Relaxed structures: TiSi

The amount of V in TiSi was varied, by putting it in place of one Ti atom in cells of 32, 16 and 8 atoms. In each cell the atoms and the lattice relaxed.

V substituting for Ti in TiSi (Pnma), 6.25% V, relaxed in PBE:
32
Lattice="-6.5032 0 -4.9902 6.516 0 -5.007 0.0064 -7.2832 -4.9986" pbc="T T T"
Si 0.307 -6.373 -11.774
Si 3.572 -6.373 -10.772
Si -2.94 -6.373 -10.708
Ti -1.127 -4.551 -10.642
Ti 1.148 -6.373 -9.364
Ti 1.159 -2.734 -9.352
Ti -5.35 -6.373 -9.345
Si -3.51 -4.567 -9.251
Si 2.978 -4.56 -9.278
Si -0.304 -4.568 -8.227
Si 6.233 -4.548 -8.234
Si -0.276 -0.914 -8.226
V -2.094 -6.373 -8.144
Ti 4.415 -6.373 -8.148
Ti -2.104 -2.726 -8.13
Ti 4.406 -2.736 -8.139
Ti 2.116 -4.566 -6.853
Ti -4.388 -4.549 -6.853
Ti 2.121 -0.913 -6.861
Si 0.279 -6.373 -6.771
Si -6.213 -2.722 -6.762
Si 0.297 -2.74 -6.77
Ti -4.393 -0.896 -6.845
Si -2.962 -2.725 -5.715
Si 3.548 -2.737 -5.724
Ti -1.143 -4.55 -5.64
Ti -1.134 -0.911 -5.643
Ti 5.367 -0.913 -5.649
Ti 1.153 -2.728 -4.353
Si -3.517 -0.895 -4.253
Si 2.972 -0.902 -4.28
Si -0.31 -0.894 -3.229

V substituting for Ti in TiSi (Pnma), 12.5% V, relaxed in PBE:
16
Lattice="-0.013 3.6415 4.9844 -0.013 -3.6415 4.9844 6.4785 0 -0.017" pbc="T T T"
Si 6.163 -0.894 1.749
V 4.374 0.91 1.839
Ti 2.093 -0.911 3.131
Si 0.269 0.91 3.218
Si 3.529 0.91 4.224
Si 3.521 -2.731 4.263
Ti 5.327 -0.914 4.324
Ti 5.327 2.735 4.324
Ti 1.123 -2.731 5.622
Ti 1.128 0.91 5.629
Si 2.959 -0.92 5.71
Si 2.959 2.741 5.71
Si 6.15 -0.927 6.733
Ti 4.361 0.91 6.83
Ti 2.08 -0.91 8.115
Si 0.259 0.91 8.194

V substituting for Ti in TiSi (Pnma), 25% V, relaxed in PBE:
8
Lattice="0 3.6394 0 -0.0286 0 4.9595 6.4191 0 -0.0377" pbc="T T T"
Ti 1.125 0.91 0.635
Si 2.965 2.73 0.722
Si 6.079 2.73 1.717
V 4.331 0.91 1.824
Ti 2.063 2.73 3.115
Si 0.248 0.91 3.188
Si 3.486 0.91 4.211
Ti 5.265 2.73 4.276
